Relaxed structures: HfZrPd2Cu2Al2

In HfZrPd2Cu2Al2, every Pd atom was replaced by Zn or Ag. Each began in the structure of HfZrPd2Cu2Al2, and the atoms and the lattice relaxed within its symmetry.

HfZrPd2Cu2Al2 (P-4m2), relaxed in r2SCAN+SOC (our DFT code):
{"group": "P-4m2", "cell": {"a": 4.447, "c": 6.334}, "sites": [["Al", "1b", 0.5, 0.5, 0], ["Al", "1d", 0, 0, 0.5], ["Cu", "2g", 0, 0.5, 0.7549], ["Hf", "1a", 0, 0, 0], ["Pd", "2g", 0, 0.5, 0.2454], ["Zr", "1c", 0.5, 0.5, 0.5]]}

HfZrPd2Cu2Al2 (P-4m2), relaxed in WC (SIESTA):
{"group": "P-4m2", "cell": {"a": 4.43, "c": 6.301}, "sites": [["Al", "1b", 0.5, 0.5, 0], ["Al", "1d", 0, 0, 0.5], ["Cu", "2g", 0, 0.5, 0.7546], ["Hf", "1a", 0, 0, 0], ["Pd", "2g", 0, 0.5, 0.2455], ["Zr", "1c", 0.5, 0.5, 0.5]]}

HfZrZn2Cu2Al2 (P-4m2), relaxed in PBEsol (our DFT code):
{"group": "P-4m2", "cell": {"a": 4.407, "c": 6.271}, "sites": [["Al", "1b", 0.5, 0.5, 0], ["Al", "1d", 0, 0, 0.5], ["Cu", "2g", 0, 0.5, 0.7571], ["Hf", "1a", 0, 0, 0], ["Zn", "2g", 0, 0.5, 0.2465], ["Zr", "1c", 0.5, 0.5, 0.5]]}

HfZrZn2Cu2Al2 (P-4m2), relaxed in r2SCAN+SOC (our DFT code):
{"group": "P-4m2", "cell": {"a": 4.428, "c": 6.292}, "sites": [["Al", "1b", 0.5, 0.5, 0], ["Al", "1d", 0, 0, 0.5], ["Cu", "2g", 0, 0.5, 0.758], ["Hf", "1a", 0, 0, 0], ["Zn", "2g", 0, 0.5, 0.2461], ["Zr", "1c", 0.5, 0.5, 0.5]]}

HfZrZn2Cu2Al2 (P-4m2), relaxed in WC (SIESTA):
{"group": "P-4m2", "cell": {"a": 4.397, "c": 6.249}, "sites": [["Al", "1b", 0.5, 0.5, 0], ["Al", "1d", 0, 0, 0.5], ["Cu", "2g", 0, 0.5, 0.7582], ["Hf", "1a", 0, 0, 0], ["Zn", "2g", 0, 0.5, 0.2459], ["Zr", "1c", 0.5, 0.5, 0.5]]}

HfZrAg2Cu2Al2 (P-4m2), relaxed in PBEsol (our DFT code):
{"group": "P-4m2", "cell": {"a": 4.48, "c": 6.419}, "sites": [["Ag", "2g", 0, 0.5, 0.2463], ["Al", "1b", 0.5, 0.5, 0], ["Al", "1d", 0, 0, 0.5], ["Cu", "2g", 0, 0.5, 0.7555], ["Hf", "1a", 0, 0, 0], ["Zr", "1c", 0.5, 0.5, 0.5]]}

HfZrAg2Cu2Al2 (P-4m2), relaxed in r2SCAN+SOC (our DFT code):
{"group": "P-4m2", "cell": {"a": 4.502, "c": 6.456}, "sites": [["Ag", "2g", 0, 0.5, 0.2456], ["Al", "1b", 0.5, 0.5, 0], ["Al", "1d", 0, 0, 0.5], ["Cu", "2g", 0, 0.5, 0.7563], ["Hf", "1a", 0, 0, 0], ["Zr", "1c", 0.5, 0.5, 0.5]]}

HfZrAg2Cu2Al2 (P-4m2), relaxed in WC (SIESTA):
{"group": "P-4m2", "cell": {"a": 4.479, "c": 6.408}, "sites": [["Ag", "2g", 0, 0.5, 0.2459], ["Al", "1b", 0.5, 0.5, 0], ["Al", "1d", 0, 0, 0.5], ["Cu", "2g", 0, 0.5, 0.7556], ["Hf", "1a", 0, 0, 0], ["Zr", "1c", 0.5, 0.5, 0.5]]}

HfZrAg2Cu2Al2 (P-4m2), held on the lattice of HfZrPd2Cu2Al2, relaxed in r2SCAN (our DFT code):
{"group": "P-4m2", "cell": {"a": 4.448, "c": 6.335}, "sites": [["Ag", "2g", 0, 0.5, 0.2462], ["Al", "1b", 0.5, 0.5, 0], ["Al", "1d", 0, 0, 0.5], ["Cu", "2g", 0, 0.5, 0.7552], ["Hf", "1a", 0, 0, 0], ["Zr", "1c", 0.5, 0.5, 0.5]]}

HfZrAg2Cu2Al2 (P-4m2), held on the lattice of HfZrPd2Cu2Al2, relaxed in PBEsol (our DFT code):
{"group": "P-4m2", "cell": {"a": 4.425, "c": 6.305}, "sites": [["Ag", "2g", 0, 0.5, 0.2467], ["Al", "1b", 0.5, 0.5, 0], ["Al", "1d", 0, 0, 0.5], ["Cu", "2g", 0, 0.5, 0.7547], ["Hf", "1a", 0, 0, 0], ["Zr", "1c", 0.5, 0.5, 0.5]]}

HfZrAg2Cu2Al2 (P-4m2), held on the lattice of HfZrPd2Cu2Al2, relaxed in r2SCAN+SOC (our DFT code):
{"group": "P-4m2", "cell": {"a": 4.447, "c": 6.334}, "sites": [["Ag", "2g", 0, 0.5, 0.2461], ["Al", "1b", 0.5, 0.5, 0], ["Al", "1d", 0, 0, 0.5], ["Cu", "2g", 0, 0.5, 0.7554], ["Hf", "1a", 0, 0, 0], ["Zr", "1c", 0.5, 0.5, 0.5]]}

HfZrAg2Cu2Al2 (P-4m2), held on the lattice of HfZrPd2Cu2Al2, relaxed in WC (SIESTA):
{"group": "P-4m2", "cell": {"a": 4.43, "c": 6.301}, "sites": [["Ag", "2g", 0, 0.5, 0.2463], ["Al", "1b", 0.5, 0.5, 0], ["Al", "1d", 0, 0, 0.5], ["Cu", "2g", 0, 0.5, 0.7552], ["Hf", "1a", 0, 0, 0], ["Zr", "1c", 0.5, 0.5, 0.5]]}
